Relaxed structures: Ga4AsP3

A uniaxial stress strained Ga4AsP3 along [110]. Positive strain is tensile. The atoms and the rest of the lattice relaxed, so that the only stress is the imposed one.

Ga4AsP3 (P-43m), -2.4% uniaxial strain along [110], relaxed in PBE (VASP):
{"group": "Cmm2", "cell": {"a": 7.679, "b": 7.872, "c": 5.618}, "sites": [["As", "2b", 0, 0.5, 0.2524], ["Ga", "4d", 0.2458, 0, 0.9938], ["Ga", "4e", 0, 0.2451, 0.5029], ["P", "2a", 0, 0, 0.251], ["P", "4c", 0.25, 0.25, 0.7516]]}

Ga4AsP3 (P-43m), -1.2% uniaxial strain along [110], relaxed in PBE (VASP):
{"group": "Cmm2", "cell": {"a": 7.773, "b": 7.87, "c": 5.591}, "sites": [["As", "2b", 0, 0.5, 0.2512], ["Ga", "4d", 0.2456, 0, 0.9947], ["Ga", "4e", 0, 0.2453, 0.5037], ["P", "2a", 0, 0, 0.2505], ["P", "4c", 0.25, 0.25, 0.7508]]}

Ga4AsP3 (P-43m), +1.2% uniaxial strain along [110], relaxed in PBE (VASP):
{"group": "Cmm2", "cell": {"a": 7.866, "b": 7.962, "c": 5.536}, "sites": [["As", "2a", 0, 0, 0.7512], ["Ga", "4d", 0.2457, 0.5, 0.4947], ["Ga", "4e", 0, 0.2547, 0.0037], ["P", "2b", 0, 0.5, 0.7505], ["P", "4c", 0.25, 0.25, 0.2507]]}

Ga4AsP3 (P-43m), +2.4% uniaxial strain along [110], relaxed in PBE (VASP):
{"group": "Cmm2", "cell": {"a": 7.865, "b": 8.057, "c": 5.508}, "sites": [["As", "2a", 0, 0, 0.7523], ["Ga", "4d", 0.2458, 0.5, 0.494], ["Ga", "4e", 0, 0.2548, 0.003], ["P", "2b", 0, 0.5, 0.7509], ["P", "4c", 0.25, 0.25, 0.2514]]}

Ga4AsP3 (P-43m), +2.4% uniaxial strain along [110], other dimensions held, relaxed in PBE (VASP):
{"group": "Cmm2", "cell": {"a": 7.868, "b": 8.057, "c": 5.563}, "sites": [["As", "2a", 0, 0, 0.7521], ["Ga", "4d", 0.2458, 0.5, 0.4941], ["Ga", "4e", 0, 0.2547, 0.0031], ["P", "2b", 0, 0.5, 0.7509], ["P", "4c", 0.25, 0.25, 0.2513]]}
